Relaxed structures: Zr4PtAg

In Zr4PtAg, one Pt atom in 4 was replaced by Al, Ni or Cu. All runs used one cell of 24 atoms, in which the atoms and the lattice relaxed.

Zr4PtAg (P4/mmm), relaxed in HISS:
{"group": "P4/mmm", "cell": {"a": 3.321, "c": 11.28}, "sites": [["Ag", "1d", 0.5, 0.5, 0.5], ["Pt", "1a", 0, 0, 0], ["Zr", "2g", 0, 0, 0.3281], ["Zr", "2h", 0.5, 0.5, 0.1482]]}

Zr4PtAg (P4/mmm), relaxed in HSE06:
{"group": "P4/mmm", "cell": {"a": 3.324, "c": 11.228}, "sites": [["Ag", "1d", 0.5, 0.5, 0.5], ["Pt", "1a", 0, 0, 0], ["Zr", "2g", 0, 0, 0.3284], ["Zr", "2h", 0.5, 0.5, 0.1485]]}

Al substituting for Pt in Zr4PtAg (P4/mmm), 1 in 4, relaxed in r2SCAN:
{"group": "I4/mmm", "cell": {"a": 6.54, "c": 23.381}, "sites": [["Ag", "8f", 0.25, 0.25, 0.25], ["Al", "2a", 0, 0, 0], ["Pt", "2b", 0, 0, 0.5], ["Pt", "4c", 0, 0.5, 0], ["Zr", "4e", 0, 0, 0.1645], ["Zr", "4e", 0, 0, 0.3319], ["Zr", "8g", 0, 0.5, 0.1667], ["Zr", "16m", 0.2466, 0.2466, 0.4236]]}

Al substituting for Pt in Zr4PtAg (P4/mmm), 1 in 4, relaxed in PBEsol:
{"group": "I4/mmm", "cell": {"a": 6.483, "c": 23.045}, "sites": [["Ag", "8f", 0.25, 0.25, 0.25], ["Al", "2a", 0, 0, 0], ["Pt", "2b", 0, 0, 0.5], ["Pt", "4c", 0, 0.5, 0], ["Zr", "4e", 0, 0, 0.1651], ["Zr", "4e", 0, 0, 0.3316], ["Zr", "8g", 0, 0.5, 0.167], ["Zr", "16m", 0.247, 0.247, 0.4234]]}

Al substituting for Pt in Zr4PtAg (P4/mmm), 1 in 4, relaxed in HSE06:
{"group": "I4/mmm", "cell": {"a": 6.512, "c": 23.587}, "sites": [["Ag", "8f", 0.25, 0.25, 0.25], ["Al", "2a", 0, 0, 0], ["Pt", "2b", 0, 0, 0.5], ["Pt", "4c", 0, 0.5, 0], ["Zr", "4e", 0, 0, 0.1635], ["Zr", "4e", 0, 0, 0.3329], ["Zr", "8g", 0, 0.5, 0.1656], ["Zr", "16m", 0.2466, 0.2466, 0.4235]]}

Ni substituting for Pt in Zr4PtAg (P4/mmm), 1 in 4, relaxed in r2SCAN:
{"group": "I4/mmm", "cell": {"a": 6.624, "c": 22.422}, "sites": [["Ag", "8f", 0.25, 0.25, 0.25], ["Ni", "2a", 0, 0, 0], ["Pt", "2b", 0, 0, 0.5], ["Pt", "4c", 0, 0.5, 0], ["Zr", "4e", 0, 0, 0.166], ["Zr", "4e", 0, 0, 0.3364], ["Zr", "8g", 0, 0.5, 0.165], ["Zr", "16m", 0.2469, 0.2469, 0.0736]]}

Ni substituting for Pt in Zr4PtAg (P4/mmm), 1 in 4, relaxed in PBEsol:
{"group": "I4/mmm", "cell": {"a": 6.567, "c": 22.107}, "sites": [["Ag", "8f", 0.25, 0.25, 0.25], ["Ni", "2a", 0, 0, 0], ["Pt", "2b", 0, 0, 0.5], ["Pt", "4c", 0, 0.5, 0], ["Zr", "4e", 0, 0, 0.1666], ["Zr", "4e", 0, 0, 0.3359], ["Zr", "8g", 0, 0.5, 0.1655], ["Zr", "16m", 0.2467, 0.2467, 0.0738]]}

Ni substituting for Pt in Zr4PtAg (P4/mmm), 1 in 4, relaxed in HSE06:
{"group": "I4/mmm", "cell": {"a": 6.598, "c": 22.596}, "sites": [["Ag", "8f", 0.25, 0.25, 0.25], ["Ni", "2a", 0, 0, 0], ["Pt", "2b", 0, 0, 0.5], ["Pt", "4c", 0, 0.5, 0], ["Zr", "4e", 0, 0, 0.1649], ["Zr", "4e", 0, 0, 0.3376], ["Zr", "8g", 0, 0.5, 0.1638], ["Zr", "16m", 0.2469, 0.2469, 0.0735]]}

Cu substituting for Pt in Zr4PtAg (P4/mmm), 1 in 4, relaxed in r2SCAN:
{"group": "I4/mmm", "cell": {"a": 6.61, "c": 22.625}, "sites": [["Ag", "8f", 0.25, 0.25, 0.25], ["Cu", "2a", 0, 0, 0], ["Pt", "2b", 0, 0, 0.5], ["Pt", "4c", 0, 0.5, 0], ["Zr", "4e", 0, 0, 0.1656], ["Zr", "4e", 0, 0, 0.3351], ["Zr", "8g", 0, 0.5, 0.1655], ["Zr", "16m", 0.2488, 0.2488, 0.0744]]}

Cu substituting for Pt in Zr4PtAg (P4/mmm), 1 in 4, relaxed in PBEsol:
{"group": "I4/mmm", "cell": {"a": 6.553, "c": 22.302}, "sites": [["Ag", "8f", 0.25, 0.25, 0.25], ["Cu", "2a", 0, 0, 0], ["Pt", "2b", 0, 0, 0.5], ["Pt", "4c", 0, 0.5, 0], ["Zr", "4e", 0, 0, 0.1662], ["Zr", "4e", 0, 0, 0.3346], ["Zr", "8g", 0, 0.5, 0.166], ["Zr", "16m", 0.2487, 0.2487, 0.0746]]}

Cu substituting for Pt in Zr4PtAg (P4/mmm), 1 in 4, relaxed in HISS:
{"group": "I4/mmm", "cell": {"a": 6.599, "c": 22.791}, "sites": [["Ag", "8f", 0.25, 0.25, 0.25], ["Cu", "2a", 0, 0, 0], ["Pt", "2b", 0, 0, 0.5], ["Pt", "4c", 0, 0.5, 0], ["Zr", "4e", 0, 0, 0.1646], ["Zr", "4e", 0, 0, 0.3369], ["Zr", "8g", 0, 0.5, 0.1641], ["Zr", "16m", 0.2487, 0.2487, 0.0741]]}

Cu substituting for Pt in Zr4PtAg (P4/mmm), 1 in 4, relaxed in HSE06:
{"group": "I4/mmm", "cell": {"a": 6.599, "c": 22.724}, "sites": [["Ag", "8f", 0.25, 0.25, 0.25], ["Cu", "2a", 0, 0, 0], ["Pt", "2b", 0, 0, 0.5], ["Pt", "4c", 0, 0.5, 0], ["Zr", "4e", 0, 0, 0.1646], ["Zr", "4e", 0, 0, 0.3364], ["Zr", "8g", 0, 0.5, 0.1643], ["Zr", "16m", 0.2489, 0.2489, 0.0743]]}
